Relaxed structures: MgPb2S2Se

Biaxial strain was applied to MgPb2S2Se in the (001) plane. Positive strain is tensile. Indices refer to the conventional cell of the ordered crystal (Imm2). The atoms and the rest of the lattice relaxed, so that the only stress is the imposed one.

MgPb2S2Se (Imm2), -1.5% biaxial strain in the (001) plane, relaxed in PBEsol (VASP):
{"group": "Imm2", "cell": {"a": 3.939, "b": 5.785, "c": 12.44}, "sites": [["Mg", "2a", 0, 0, 0.3412], ["Pb", "2a", 0, 0, 0.6651], ["Pb", "2a", 0, 0, 0.9957], ["S", "2b", 0, 0.5, 0.3315], ["S", "2b", 0, 0.5, 0.9769], ["Se", "2b", 0, 0.5, 0.6896]]}

MgPb2S2Se (Imm2), -3% biaxial strain in the (001) plane, relaxed in PBEsol (VASP):
{"group": "Imm2", "cell": {"a": 3.879, "b": 5.697, "c": 12.584}, "sites": [["Mg", "2a", 0, 0, 0.3411], ["Pb", "2a", 0, 0, 0.6647], ["Pb", "2a", 0, 0, 0.9957], ["S", "2b", 0, 0.5, 0.3316], ["S", "2b", 0, 0.5, 0.9766], ["Se", "2b", 0, 0.5, 0.6904]]}

MgPb2S2Se (Imm2), -4.5% biaxial strain in the (001) plane, relaxed in PBEsol (VASP):
{"group": "Imm2", "cell": {"a": 3.819, "b": 5.609, "c": 12.739}, "sites": [["Mg", "2a", 0, 0, 0.341], ["Pb", "2a", 0, 0, 0.6642], ["Pb", "2a", 0, 0, 0.9956], ["S", "2b", 0, 0.5, 0.3317], ["S", "2b", 0, 0.5, 0.9762], ["Se", "2b", 0, 0.5, 0.6913]]}

MgPb2S2Se (Imm2), -4.5% biaxial strain in the (001) plane, other dimensions held, relaxed in PBEsol (VASP):
{"group": "Imm2", "cell": {"a": 3.819, "b": 5.609, "c": 12.305}, "sites": [["Mg", "2a", 0, 0, 0.3409], ["Pb", "2a", 0, 0, 0.6628], ["Pb", "2a", 0, 0, 0.9969], ["S", "2b", 0, 0.5, 0.3314], ["S", "2b", 0, 0.5, 0.9769], ["Se", "2b", 0, 0.5, 0.691]]}
